Relaxed structures: SnPd4Te5Se5

A uniaxial stress strained SnPd4Te5Se5 along [1-100]. Positive strain is tensile. Indices refer to the conventional cell of the ordered crystal (P3m1). The atoms and the rest of the lattice relaxed, so that the only stress is the imposed one.

SnPd4Te5Se5 (P3m1), -0.75% uniaxial strain along [1-100], relaxed in r2SCAN+rVV10 (VASP):
{"group": "Cm", "cell": {"a": 6.782, "b": 3.955, "c": 25.962, "beta": 90.55}, "sites": [["Pd", "2a", 0.0006, 0, 0.3892], ["Pd", "2a", 0.0042, 0, 0.5792], ["Pd", "2a", 0.4954, 0.5, 0.0224], ["Pd", "2a", 0.4977, 0.5, 0.2011], ["Se", "2a", 0.1635, 0.5, 0.0684], ["Se", "2a", 0.1684, 0.5, 0.4365], ["Se", "2a", 0.3275, 0, 0.9762], ["Se", "2a", 0.33, 0, 0.1534], ["Se", "2a", 0.3327, 0, 0.3421], ["Sn", "2a", 0.002, 0, 0.8072], ["Te", "2a", 0.1653, 0.5, 0.2543], ["Te", "2a", 0.1695, 0.5, 0.8775], ["Te", "2a", 0.1717, 0.5, 0.6339], ["Te", "2a", 0.335, 0, 0.7347], ["Te", "2a", 0.3368, 0, 0.5242]]}

SnPd4Te5Se5 (P3m1), -0.75% uniaxial strain along [1-100], relaxed in rev-vdW-DF2 (Quantum ESPRESSO):
{"group": "Cm", "cell": {"a": 6.82, "b": 3.976, "c": 25.742, "beta": 90.43}, "sites": [["Pd", "2a", 0.0002, 0, 0.3894], ["Pd", "2a", 0.0017, 0, 0.5808], ["Pd", "2a", 0.4979, 0.5, 0.0207], ["Pd", "2a", 0.4989, 0.5, 0.1994], ["Se", "2a", 0.1656, 0.5, 0.0673], ["Se", "2a", 0.1678, 0.5, 0.4372], ["Se", "2a", 0.3303, 0, 0.9736], ["Se", "2a", 0.3315, 0, 0.1513], ["Se", "2a", 0.3327, 0, 0.3418], ["Sn", "2a", 0.0009, 0, 0.809], ["Te", "2a", 0.1661, 0.5, 0.2542], ["Te", "2a", 0.168, 0.5, 0.882], ["Te", "2a", 0.1687, 0.5, 0.6381], ["Te", "2a", 0.3347, 0, 0.5243], ["Te", "2a", 0.335, 0, 0.7308]]}

SnPd4Te5Se5 (P3m1), -1.5% uniaxial strain along [1-100], relaxed in r2SCAN+rVV10 (VASP):
{"group": "Cm", "cell": {"a": 6.731, "b": 3.965, "c": 26.083, "beta": 91.28}, "sites": [["Pd", "2a", 0.0019, 0, 0.3891], ["Pd", "2a", 0.0114, 0, 0.5789], ["Pd", "2a", 0.4871, 0.5, 0.0225], ["Pd", "2a", 0.4939, 0.5, 0.201], ["Se", "2a", 0.1573, 0.5, 0.0685], ["Se", "2a", 0.1714, 0.5, 0.4363], ["Se", "2a", 0.3174, 0, 0.9763], ["Se", "2a", 0.3247, 0, 0.1533], ["Se", "2a", 0.3323, 0, 0.3419], ["Sn", "2a", 0.0053, 0, 0.8075], ["Te", "2a", 0.1631, 0.5, 0.2542], ["Te", "2a", 0.1739, 0.5, 0.8778], ["Te", "2a", 0.1803, 0.5, 0.6336], ["Te", "2a", 0.3376, 0, 0.7353], ["Te", "2a", 0.3424, 0, 0.5239]]}

SnPd4Te5Se5 (P3m1), -1.5% uniaxial strain along [1-100], relaxed in rev-vdW-DF2 (Quantum ESPRESSO):
{"group": "Cm", "cell": {"a": 6.768, "b": 3.985, "c": 25.843, "beta": 90.81}, "sites": [["Pd", "2a", 0.0008, 0, 0.3893], ["Pd", "2a", 0.0036, 0, 0.5808], ["Pd", "2a", 0.4958, 0.5, 0.0208], ["Pd", "2a", 0.4981, 0.5, 0.1994], ["Se", "2a", 0.1639, 0.5, 0.0674], ["Se", "2a", 0.1688, 0.5, 0.4373], ["Se", "2a", 0.3276, 0, 0.9737], ["Se", "2a", 0.3304, 0, 0.1512], ["Se", "2a", 0.3328, 0, 0.3417], ["Sn", "2a", 0.0012, 0, 0.809], ["Te", "2a", 0.1655, 0.5, 0.2542], ["Te", "2a", 0.1685, 0.5, 0.882], ["Te", "2a", 0.1707, 0.5, 0.6383], ["Te", "2a", 0.3361, 0, 0.7305], ["Te", "2a", 0.3364, 0, 0.5243]]}

SnPd4Te5Se5 (P3m1), -2.25% uniaxial strain along [1-100], relaxed in r2SCAN+rVV10 (VASP):
{"group": "Cm", "cell": {"a": 6.682, "b": 3.977, "c": 26.232, "beta": 92.27}, "sites": [["Pd", "2a", 0.0045, 0, 0.3887], ["Pd", "2a", 0.023, 0, 0.5781], ["Pd", "2a", 0.4737, 0.5, 0.0229], ["Pd", "2a", 0.488, 0.5, 0.201], ["Se", "2a", 0.147, 0.5, 0.0689], ["Se", "2a", 0.1763, 0.5, 0.4358], ["Se", "2a", 0.3013, 0, 0.9767], ["Se", "2a", 0.3164, 0, 0.1533], ["Se", "2a", 0.3324, 0, 0.3416], ["Sn", "2a", 0.0103, 0, 0.8081], ["Te", "2a", 0.1597, 0.5, 0.2541], ["Te", "2a", 0.1808, 0.5, 0.8784], ["Te", "2a", 0.1944, 0.5, 0.6328], ["Te", "2a", 0.3407, 0, 0.7363], ["Te", "2a", 0.3515, 0, 0.5233]]}

SnPd4Te5Se5 (P3m1), -2.25% uniaxial strain along [1-100], relaxed in rev-vdW-DF2 (Quantum ESPRESSO):
{"group": "Cm", "cell": {"a": 6.717, "b": 3.994, "c": 25.947, "beta": 91.26}, "sites": [["Pd", "2a", 0.0012, 0, 0.3894], ["Pd", "2a", 0.0057, 0, 0.5808], ["Pd", "2a", 0.4935, 0.5, 0.0209], ["Pd", "2a", 0.4974, 0.5, 0.1994], ["Se", "2a", 0.1624, 0.5, 0.0676], ["Se", "2a", 0.1701, 0.5, 0.4373], ["Se", "2a", 0.3245, 0, 0.9737], ["Se", "2a", 0.3291, 0, 0.1512], ["Se", "2a", 0.3324, 0, 0.3417], ["Sn", "2a", 0.0014, 0, 0.809], ["Te", "2a", 0.1654, 0.5, 0.2543], ["Te", "2a", 0.1688, 0.5, 0.8819], ["Te", "2a", 0.1734, 0.5, 0.6384], ["Te", "2a", 0.3368, 0, 0.7303], ["Te", "2a", 0.3378, 0, 0.5242]]}

SnPd4Te5Se5 (P3m1), -2.25% uniaxial strain along [1-100], other dimensions held, relaxed in r2SCAN+rVV10 (VASP):
{"group": "Cm", "cell": {"a": 6.679, "b": 3.945, "c": 25.86, "beta": 90.0}, "sites": [["Pd", "2a", 0.0016, 0, 0.9784], ["Pd", "2a", 0.0024, 0, 0.7993], ["Pd", "2a", 0.4983, 0.5, 0.4198], ["Pd", "2a", 0.4997, 0.5, 0.6105], ["Se", "2a", 0.1647, 0.5, 0.5624], ["Se", "2a", 0.1663, 0.5, 0.9318], ["Se", "2a", 0.3346, 0, 0.6583], ["Se", "2a", 0.3375, 0, 0.0254], ["Se", "2a", 0.3382, 0, 0.8478], ["Sn", "2a", 0.498, 0.5, 0.1927], ["Te", "2a", 0.1611, 0.5, 0.3639], ["Te", "2a", 0.1636, 0.5, 0.1217], ["Te", "2a", 0.1664, 0.5, 0.7454], ["Te", "2a", 0.3325, 0, 0.267], ["Te", "2a", 0.3351, 0, 0.4757]]}

SnPd4Te5Se5 (P3m1), -2.25% uniaxial strain along [1-100], other dimensions held, relaxed in rev-vdW-DF2 (Quantum ESPRESSO):
{"group": "Cm", "cell": {"a": 6.717, "b": 3.967, "c": 25.643, "beta": 90.0}, "sites": [["Pd", "2a", 0.0002, 0, 0.9792], ["Pd", "2a", 0.0012, 0, 0.6108], ["Pd", "2a", 0.0034, 0, 0.8009], ["Pd", "2a", 0.4991, 0.5, 0.4193], ["Se", "2a", 0.1642, 0.5, 0.9321], ["Se", "2a", 0.1662, 0.5, 0.5624], ["Se", "2a", 0.3361, 0, 0.659], ["Se", "2a", 0.3364, 0, 0.0269], ["Se", "2a", 0.3396, 0, 0.8496], ["Sn", "2a", 0.4966, 0.5, 0.1905], ["Te", "2a", 0.1613, 0.5, 0.1169], ["Te", "2a", 0.1623, 0.5, 0.3612], ["Te", "2a", 0.1672, 0.5, 0.7454], ["Te", "2a", 0.3308, 0, 0.2693], ["Te", "2a", 0.3354, 0, 0.4764]]}
